ZrNbMnFe (F-43m)

The starting structure is a calculated one from the Alexandria database (agm001397891).

GPAW relaxed the cell in PBEsol, with GPAW's PBE PAW data sets, plane waves to 550 eV, Gaussian smearing of 0.1 eV. A copy was also relaxed with the hybrid HSE06 (VASP) and the machine-learned potential PET-OMat-S.

Computing times, on virtual CPUs of a shared Intel Xeon server
Method | k-points | One run
PBEsol (GPAW) | 10×10×10 | 61 s on 2 CPUs
r2SCAN (VASP) | 10×10×10 | not given
HSE06 (VASP) | 8×8×8 | not given
RPA@PBEsol (VASP) | n/a | not given
PET-OMat-S | n/a | under 1 s on 1 CPU
One run is the wall time to compute the 4-atom cell from scratch, at fixed geometry with those k-points, plus any analysis of its bands, orbitals and charges, which differs between methods. HSE06 (VASP) takes its exact exchange from every second k-point along each axis. The RPA's time for a cell covers about twenty starts of its program, on the primitive cell and several k-meshes, which count as one run.

The properties listed below are for a state with no moment on Fe or Mn. The formation energy's elemental references include antiferromagnetic fcc Mn. HSE06 tends to make a metal's bands too wide and its moments too large, so a GGA is often nearer to measurement. The density of states is a broadened average over interpolated bands, and can be 20% or more from the value at the Fermi level itself.

{"space_group": "F-43m (No. 216)", "abc_angstrom": [6.15, 6.15, 6.15], "angles": [90, 90, 90], "sites": [["Mn", "4c", 0.25, 0.25, 0.25], ["Fe", "4d", 0.25, 0.25, 0.75], ["Zr", "4a", 0, 0, 0], ["Nb", "4b", 0, 0, 0.5]]}

Property | Method and value
Formation energy (eV/atom) | PBEsol gives −0.153, HSE06 gives 0.433, PET-OMat-S gives −0.134
Volume per atom (Å³) | PBEsol gives 14.54, HSE06 gives 14.83, PET-OMat-S gives 15.09
Bulk modulus (GPa) | PBEsol gives 205, PET-OMat-S gives 178
Density of states at E_F (states/eV per atom) | PBEsol gives 0.51, HSE06 gives 0.25
Shear modulus (GPa) | PBEsol gives 76, PET-OMat-S gives 73
Debye temperature from elasticity (K) | PBEsol gives 411, PET-OMat-S gives 406

It has no band gap in PBEsol, and the states at the Fermi level are mainly Fe d and Mn d. It has none in HSE06 either.

At 0 K, PBEsol finds no imaginary vibration at the zone centre. The RPA's numerical error is about 5 meV per atom in a crystal with a clear gap and 15 in one without (40 in a magnetic metal), or at times three times that, so it doesn't resolve smaller differences. Its formation energies count from magnetic elements whose own energies can be 0.1 to 0.2 eV per atom off. In RPA@PBEsol (VASP), at the PBEsol geometry and so with some strain energy, this crystal's formation energy from the elements is −0.111 eV/atom.